Relaxed structures: AuGaCl4

Hydrostatic pressure was applied to AuGaCl4. The atoms and the lattice relaxed at each pressure.

AuGaCl4 (C2/m), at 0.5 GPa, relaxed in PBE+D3(BJ) (GPAW):
{"group": "C2/m", "cell": {"a": 11.49, "b": 3.541, "c": 6.892, "beta": 103.46}, "sites": [["Au", "2d", 0, 0.5, 0.5], ["Cl", "4i", 0.1221, 0, 0.3247], ["Cl", "4i", 0.1236, 0.5, 0.9118], ["Ga", "2a", 0, 0, 0]]}

AuGaCl4 (C2/m), at 1 GPa, relaxed in PBE+D3(BJ) (GPAW):
{"group": "C2/m", "cell": {"a": 11.393, "b": 3.529, "c": 6.819, "beta": 104.4}, "sites": [["Au", "2d", 0, 0.5, 0.5], ["Cl", "4i", 0.1231, 0.5, 0.9058], ["Cl", "4i", 0.1279, 0, 0.3251], ["Ga", "2a", 0, 0, 0]]}

AuGaCl4 (C2/m), at 2 GPa, relaxed in PBE+D3(BJ) (GPAW) (doubtful):
{"group": "C2/m", "cell": {"a": 11.799, "b": 3.553, "c": 6.903, "beta": 113.17}, "sites": [["Au", "2d", 0, 0.5, 0.5], ["Cl", "4i", 0.1062, 0.5, 0.8681], ["Cl", "4i", 0.1612, 0, 0.3013], ["Ga", "2a", 0, 0, 0]]}
